Relaxed structures: BeZnTe2

In BeZnTe2, one Zn atom in 9 was replaced by Ga or In. All runs used one cell of 36 atoms, in which the atoms and the lattice relaxed.

Ga substituting for Zn in BeZnTe2 (P3m1), 1 in 9, relaxed in r2SCAN:
{"group": "R3m", "cell": {"a": 12.47, "c": 20.715}, "sites": [["Be", "9b", 0.2213, 0.4426, 0.4965], ["Be", "9b", 0.2217, 0.4435, 0.8334], ["Be", "9b", 0.2222, 0.4444, 0.1653], ["Ga", "3a", 0, 0, 0.9999], ["Te", "3a", 0, 0, 0.1345], ["Te", "3a", 0, 0, 0.4611], ["Te", "3a", 0, 0, 0.7938], ["Te", "9b", 0.2188, 0.4376, 0.6146], ["Te", "9b", 0.2219, 0.4437, 0.9518], ["Te", "9b", 0.2222, 0.4443, 0.2842], ["Te", "18c", 0.0001, 0.3326, 0.1274], ["Zn", "3a", 0, 0, 0.3335], ["Zn", "3a", 0, 0, 0.6663], ["Zn", "18c", 0, 0.3338, 0.0002]]}

Ga substituting for Zn in BeZnTe2 (P3m1), 1 in 9, relaxed in PBEsol:
{"group": "R3m", "cell": {"a": 12.355, "c": 20.529}, "sites": [["Be", "9b", 0.2214, 0.4428, 0.4965], ["Be", "9b", 0.2216, 0.4431, 0.8325], ["Be", "9b", 0.222, 0.111, 0.4987], ["Ga", "3a", 0, 0, 0.9987], ["Te", "3a", 0, 0, 0.1326], ["Te", "3a", 0, 0, 0.4616], ["Te", "3a", 0, 0, 0.7946], ["Te", "9b", 0.2186, 0.4372, 0.6147], ["Te", "9b", 0.2221, 0.111, 0.6174], ["Te", "9b", 0.2222, 0.4443, 0.9509], ["Te", "18c", 0.0003, 0.3341, 0.7946], ["Zn", "3a", 0, 0, 0.3339], ["Zn", "3a", 0, 0, 0.667], ["Zn", "18c", 0.0006, 0.3325, 0.3339]]}

In substituting for Zn in BeZnTe2 (P3m1), 1 in 9, relaxed in r2SCAN:
{"group": "R3m", "cell": {"a": 12.504, "c": 20.841}, "sites": [["Be", "9b", 0.2207, 0.4414, 0.4948], ["Be", "9b", 0.2209, 0.4418, 0.8353], ["Be", "9b", 0.2221, 0.4443, 0.1653], ["In", "3a", 0, 0, 0.002], ["Te", "3a", 0, 0, 0.1411], ["Te", "3a", 0, 0, 0.4613], ["Te", "3a", 0, 0, 0.7933], ["Te", "9b", 0.2145, 0.4291, 0.6115], ["Te", "9b", 0.2214, 0.4428, 0.9529], ["Te", "9b", 0.2221, 0.4442, 0.284], ["Te", "18c", 0.0002, 0.3318, 0.127], ["Zn", "3a", 0, 0, 0.3338], ["Zn", "3a", 0, 0, 0.6659], ["Zn", "18c", 0.0014, 0.3338, 0.3336]]}

In substituting for Zn in BeZnTe2 (P3m1), 1 in 9, relaxed in PBEsol:
{"group": "R3m", "cell": {"a": 12.392, "c": 20.64}, "sites": [["Be", "9b", 0.2208, 0.4415, 0.8345], ["Be", "9b", 0.2208, 0.4417, 0.4945], ["Be", "9b", 0.2222, 0.1111, 0.4987], ["In", "3a", 0, 0, 0.001], ["Te", "3a", 0, 0, 0.14], ["Te", "3a", 0, 0, 0.4617], ["Te", "3a", 0, 0, 0.7939], ["Te", "9b", 0.214, 0.428, 0.6115], ["Te", "9b", 0.2216, 0.4432, 0.9523], ["Te", "9b", 0.2222, 0.4443, 0.2839], ["Te", "18c", 0.0005, 0.3322, 0.1275], ["Zn", "3a", 0, 0, 0.334], ["Zn", "3a", 0, 0, 0.6664], ["Zn", "18c", 0.0002, 0.3349, 0.0007]]}
